Relaxed structures: FeGa2Se4

One point defect at a time was put into FeGa2Se4: Ga vacancy; Se vacancy. The perfect cell has 28 atoms. Its lattice was held, and the atoms relaxed.

FeGa2Se4 (P-42m), spin-polarized, relaxed in PBE (GPAW):
{"group": "P-42m", "cell": {"a": 5.519, "c": 5.728}, "sites": [["Fe", "1a", 0, 0, 0], ["Ga", "2f", 0, 0.5, 0.5], ["Se", "4n", 0.2598, 0.2598, 0.7648]]}

A neutral Ga vacancy in FeGa2Se4 (P-42m), 28-atom cell, spin-polarized, relaxed in PBE (GPAW):
{"group": "F222", "cell": {"a": 11.037, "b": 11.037, "c": 22.913}, "sites": [["Fe", "16k", 0.2476, 0.0003, 0.6229], ["Ga", "4b", 0, 0, 0.5], ["Ga", "4c", 0.25, 0.25, 0.25], ["Ga", "4d", 0.25, 0.25, 0.75], ["Ga", "8g", 0, 0, 0.2496], ["Ga", "8h", 0.25, 0.25, 0.5075], ["Se", "16k", 0.1182, 0.1311, 0.6839], ["Se", "16k", 0.1193, 0.1344, 0.4357], ["Se", "16k", 0.1212, 0.1295, 0.1831], ["Se", "16k", 0.1244, 0.1133, 0.9362]]}

A neutral Se vacancy in FeGa2Se4 (P-42m), 28-atom cell, spin-polarized, relaxed in PBE (GPAW):
27
Lattice="-5.5185 5.5185 0 -5.5185 -5.5185 0 5.5185 0 11.4565" pbc="T T T"
Fe -5.517 0.001 0.025
Fe -0.243 -0.243 0.361
Se -4.099 1.419 1.266
Se -4.192 -4.192 1.384
Se -6.951 -1.432 1.393
Ga -2.362 -0.068 2.468
Ga -5.587 3.157 2.468
Ga -5.46 -2.71 2.926
Ga -8.228 0.058 2.926
Se -3.945 -1.298 4.223
Se -6.817 1.573 4.223
Se -1.402 1.409 4.346
Se -4.11 4.116 4.346
Fe -5.445 0.074 5.583
Fe -0.039 -0.039 5.757
Se -1.378 4.141 7.028
Se -4.099 1.419 7.142
Se 1.406 1.406 7.113
Se -1.471 -1.471 7.201
Ga 2.759 -0.036 8.606
Ga -0.036 2.759 8.606
Ga -0.038 -2.85 8.707
Ga -2.85 -0.038 8.707
Se 1.432 -1.468 10.147
Se -1.468 1.432 10.147
Se -1.472 -4.214 10.243
Se -4.214 -1.472 10.243
